Relaxed structures: AlBN2

In AlBN2, one N atom in 18 (site 5 of 6) was replaced by C, O or S. All runs used one cell of 36 atoms, in which the atoms and the lattice relaxed.

AlBN2 (Cm), relaxed in rev-vdW-DF2 (VASP):
{"group": "Cm", "cell": {"a": 10.88, "b": 2.742, "c": 7.653, "beta": 114.28}, "sites": [["Al", "2a", 0.0388, 0, 0.9492], ["Al", "2a", 0.1451, 0.5, 0.3352], ["Al", "2a", 0.2901, 0, 0.0539], ["B", "2a", 0.1156, 0.5, 0.6905], ["B", "2a", 0.3082, 0, 0.7042], ["B", "2a", 0.4642, 0.5, 0.406], ["N", "2a", 0.0385, 0, 0.6073], ["N", "2a", 0.1675, 0, 0.2052], ["N", "2a", 0.1691, 0.5, 0.9071], ["N", "2a", 0.2419, 0.5, 0.612], ["N", "2a", 0.4083, 0, 0.8945], ["N", "2a", 0.446, 0, 0.3016]]}

C substituting for N (site 5 of 6) in AlBN2 (Cm), 1 in 18, spin-polarized, relaxed in rev-vdW-DF2 (VASP):
36
Lattice="2.0367 4.0918 5.1193 -2.0367 4.0918 -5.1193 -5.3332 0 5.5262" pbc="T T T"
Al -2.107 4.08 -4.377
N -1.852 5.444 -2.894
N -1.811 2.728 -2.826
N -3.957 4.089 -2.547
N -3.12 2.728 -0.496
N -3.153 5.449 -0.514
C -0.934 6.82 -0.439
N -0.957 1.333 -0.338
B -2.382 4.105 -0.328
N -0.957 4.123 -0.338
Al -0.136 2.728 0.703
Al -0.07 5.467 0.743
N -5.567 4.093 1.008
N 0.184 4.103 2.225
N -1.934 2.728 2.557
N -1.921 5.459 2.572
B -1.181 1.359 2.887
B -3.308 2.728 2.916
B -1.181 4.097 2.887
B -3.296 5.464 2.906
B -1.166 6.82 2.903
Al -5.886 4.106 3.108
N -3.938 1.36 3.308
N -3.938 4.096 3.308
N -3.93 6.82 3.257
N -1.116 4.099 4.606
B -0.376 2.728 4.769
B -0.345 5.442 4.791
Al -2.975 1.36 5.147
Al -2.975 4.095 5.147
Al -2.96 6.82 5.155
N -3.595 2.728 6.08
N -3.53 5.455 6.128
B -1.26 4.083 8.025
Al -3.856 2.728 8.154
Al -3.849 5.442 8.227

O substituting for N (site 5 of 6) in AlBN2 (Cm), 1 in 18, spin-polarized, relaxed in rev-vdW-DF2 (VASP):
36
Lattice="1.9702 4.1035 5.3395 -1.9702 4.1035 -5.3395 -5.1831 0 5.7751" pbc="T T T"
Al -2.052 4.125 -4.365
N -1.626 5.48 -2.899
N -1.602 2.736 -2.812
N -3.733 4.122 -2.705
N -3.082 2.736 -0.589
N -3.068 5.507 -0.609
B -2.385 4.131 -0.35
N -0.962 1.298 -0.216
N -0.962 4.173 -0.216
O -1.092 6.839 0.206
Al -0.338 2.736 0.793
N -5.514 4.111 0.819
Al -0.082 5.45 0.974
N 0.344 4.095 2.44
N -1.787 2.736 2.551
N -1.762 5.453 2.635
B -3.204 2.736 2.947
B -1.062 1.394 3.039
B -1.062 4.077 3.039
B -3.161 5.459 2.976
B -1.058 6.839 3.081
N -3.793 6.839 3.311
N -3.814 1.379 3.363
N -3.814 4.092 3.363
Al -5.718 4.147 3.623
N -1.098 4.068 4.731
B -0.414 5.444 4.989
B -0.405 2.736 5.061
Al -2.985 1.356 5.213
Al -2.985 4.115 5.213
Al -2.992 6.839 5.248
N -3.624 2.736 6.139
N -3.544 5.463 6.158
Al -3.554 2.736 7.971
B -1.191 4.116 8.316
Al -3.748 5.428 8.963

S substituting for N (site 5 of 6) in AlBN2 (Cm), 1 in 18, spin-polarized, relaxed in rev-vdW-DF2 (VASP):
36
Lattice="2.0493 4.1337 5.3864 -2.0493 4.1337 -5.3864 -5.1925 0 5.7445" pbc="T T T"
Al -2.026 4.226 -4.349
N -1.699 5.505 -2.921
N -1.643 2.756 -2.814
N -3.806 4.143 -2.752
N -3.134 2.756 -0.627
N -3.181 5.523 -0.647
B -2.443 4.155 -0.352
S -0.762 6.889 -0.449
N -1.025 1.342 -0.167
N -1.025 4.169 -0.167
Al -0.389 2.756 0.835
N -5.482 4.163 0.832
Al 0.023 5.42 1.037
N 0.35 4.14 2.465
N -1.794 2.756 2.568
N -1.757 5.503 2.634
B -3.221 2.756 2.948
B -3.167 5.52 2.946
B -1.065 1.386 3.05
B -1.065 4.126 3.05
B -1.04 6.889 3.089
N -3.809 6.889 3.197
N -3.838 1.373 3.357
N -3.838 4.139 3.357
Al -5.769 4.181 3.628
N -1.131 4.122 4.739
B -0.506 2.756 4.964
B -0.393 5.491 5.034
Al -3.012 1.376 5.205
Al -3.012 4.136 5.205
Al -2.909 6.889 5.333
N -3.689 2.756 6.128
N -3.433 5.483 6.219
Al -3.553 2.756 7.992
B -1.118 4.125 8.333
Al -3.72 5.464 9.015
